Relaxed structures: GaAlN2

Hydrostatic pressure was applied to GaAlN2. The atoms and the lattice relaxed at each pressure.

GaAlN2 (Pmn21), at 2 GPa, relaxed in PBEsol (VASP):
{"group": "Pmn2_1", "cell": {"a": 3.136, "b": 5.429, "c": 5.075}, "sites": [["Al", "2a", 0, 0.0811, 0.9977], ["Ga", "2a", 0, 0.4144, 0.4987], ["N", "2a", 0, 0.0755, 0.3722], ["N", "2a", 0, 0.4099, 0.8814]]}

GaAlN2 (Pmn21), at 4 GPa, relaxed in PBEsol (VASP):
{"group": "Pmn2_1", "cell": {"a": 3.126, "b": 5.412, "c": 5.058}, "sites": [["Al", "2a", 0, 0.0811, 0.9977], ["Ga", "2a", 0, 0.4143, 0.4987], ["N", "2a", 0, 0.0755, 0.3722], ["N", "2a", 0, 0.4099, 0.8814]]}

GaAlN2 (Pmn21), at 6 GPa, relaxed in PBEsol (VASP):
{"group": "Pmn2_1", "cell": {"a": 3.117, "b": 5.395, "c": 5.042}, "sites": [["Al", "2a", 0, 0.0811, 0.9976], ["Ga", "2a", 0, 0.4142, 0.4987], ["N", "2a", 0, 0.0754, 0.3722], ["N", "2a", 0, 0.4099, 0.8815]]}
